Relaxed structures: Ta2N

In Ta2N, one N atom in 9 was replaced by O, P or Se. All runs used one cell of 27 atoms, in which the atoms and the lattice relaxed.

Ta2N (P-3m1), relaxed in PBEsol (Quantum ESPRESSO):
{"group": "P-3m1", "cell": {"a": 3.071, "c": 4.841}, "sites": [["N", "1a", 0, 0, 0], ["Ta", "2d", "1/3", "2/3", 0.2545]]}

O substituting for N in Ta2N (P-3m1), 1 in 9, relaxed in PBEsol (Quantum ESPRESSO):
{"group": "R-3m", "cell": {"a": 9.207, "c": 14.562}, "sites": [["N", "6c", 0, 0, 0.3342], ["N", "18f", 0, 0.3318, 0], ["O", "3a", 0, 0, 0], ["Ta", "18h", 0.1059, 0.5529, 0.5791], ["Ta", "18h", 0.1105, 0.5553, 0.2485], ["Ta", "18h", 0.111, 0.2221, 0.2497]]}

P substituting for N in Ta2N (P-3m1), 1 in 9, relaxed in PBEsol (Quantum ESPRESSO):
{"group": "R-3m", "cell": {"a": 9.36, "c": 14.528}, "sites": [["N", "6c", 0, 0, 0.3347], ["N", "18f", 0, 0.3346, 0], ["P", "3a", 0, 0, 0], ["Ta", "18h", 0.096, 0.548, 0.5781], ["Ta", "18h", 0.1107, 0.2214, 0.2511], ["Ta", "18h", 0.1108, 0.2216, 0.5821]]}

Se substituting for N in Ta2N (P-3m1), 1 in 9, relaxed in PBEsol (Quantum ESPRESSO):
{"group": "R-3m", "cell": {"a": 9.376, "c": 14.661}, "sites": [["N", "6c", 0, 0, 0.3356], ["N", "18f", 0, 0.3339, 0], ["Se", "3a", 0, 0, 0], ["Ta", "18h", 0.0878, 0.5439, 0.5752], ["Ta", "18h", 0.1102, 0.2203, 0.2521], ["Ta", "18h", 0.1107, 0.2215, 0.582]]}
